Relaxed structures: Ga2Al2NAs3

In Ga2Al2NAs3, every As atom was replaced by P or Sb. Each began in the structure of Ga2Al2NAs3, and the atoms and the lattice relaxed within its symmetry.

Ga2Al2NAs3 (P3m1), unstable to distortion according to a learned potential, relaxed in r2SCAN (VASP):
{"group": "P3m1", "cell": {"a": 3.794, "c": 12.519}, "sites": [["Al", "1b", "1/3", "2/3", 0.9899], ["Al", "1c", "2/3", "1/3", 0.7212], ["As", "1b", "1/3", "2/3", 0.1864], ["As", "1c", "2/3", "1/3", 0.4551], ["As", "1c", "2/3", "1/3", 0.9167], ["Ga", "1b", "1/3", "2/3", 0.531], ["Ga", "1c", "2/3", "1/3", 0.2599], ["N", "1b", "1/3", "2/3", 0.6877]]}

Ga2Al2NAs3 (P3m1), unstable to distortion according to a learned potential, relaxed in PBEsol (VASP):
{"group": "P3m1", "cell": {"a": 3.789, "c": 12.535}, "sites": [["Al", "1b", "1/3", "2/3", 0.9899], ["Al", "1c", "2/3", "1/3", 0.7196], ["As", "1b", "1/3", "2/3", 0.1866], ["As", "1c", "2/3", "1/3", 0.4554], ["As", "1c", "2/3", "1/3", 0.9157], ["Ga", "1b", "1/3", "2/3", 0.5322], ["Ga", "1c", "2/3", "1/3", 0.2607], ["N", "1b", "1/3", "2/3", 0.6879]]}

Ga2Al2NSb3 (P3m1), unstable to distortion according to a learned potential, relaxed in PBEsol (VASP):
{"group": "P3m1", "cell": {"a": 4.049, "c": 13.48}, "sites": [["Al", "1b", "1/3", "2/3", 0.9889], ["Al", "1c", "2/3", "1/3", 0.7104], ["Ga", "1b", "1/3", "2/3", 0.5428], ["Ga", "1c", "2/3", "1/3", 0.2647], ["N", "1b", "1/3", "2/3", 0.6859], ["Sb", "1b", "1/3", "2/3", 0.1871], ["Sb", "1c", "2/3", "1/3", 0.459], ["Sb", "1c", "2/3", "1/3", 0.9092]]}

Ga2Al2NSb3 (P3m1), held on the lattice of Ga2Al2NAs3, relaxed in r2SCAN (VASP):
{"group": "P3m1", "cell": {"a": 3.794, "c": 12.524}, "sites": [["Al", "1b", "1/3", "2/3", 0.9884], ["Al", "1c", "2/3", "1/3", 0.7064], ["Ga", "1b", "1/3", "2/3", 0.5453], ["Ga", "1c", "2/3", "1/3", 0.2653], ["N", "1b", "1/3", "2/3", 0.6948], ["Sb", "1b", "1/3", "2/3", 0.1845], ["Sb", "1c", "2/3", "1/3", 0.4587], ["Sb", "1c", "2/3", "1/3", 0.9046]]}

Ga2Al2NSb3 (P3m1), held on the lattice of Ga2Al2NAs3, relaxed in PBEsol (VASP):
{"group": "P3m1", "cell": {"a": 3.79, "c": 12.527}, "sites": [["Al", "1b", "1/3", "2/3", 0.9886], ["Al", "1c", "2/3", "1/3", 0.7048], ["Ga", "1b", "1/3", "2/3", 0.5466], ["Ga", "1c", "2/3", "1/3", 0.2657], ["N", "1b", "1/3", "2/3", 0.6959], ["Sb", "1b", "1/3", "2/3", 0.1845], ["Sb", "1c", "2/3", "1/3", 0.4588], ["Sb", "1c", "2/3", "1/3", 0.9031]]}
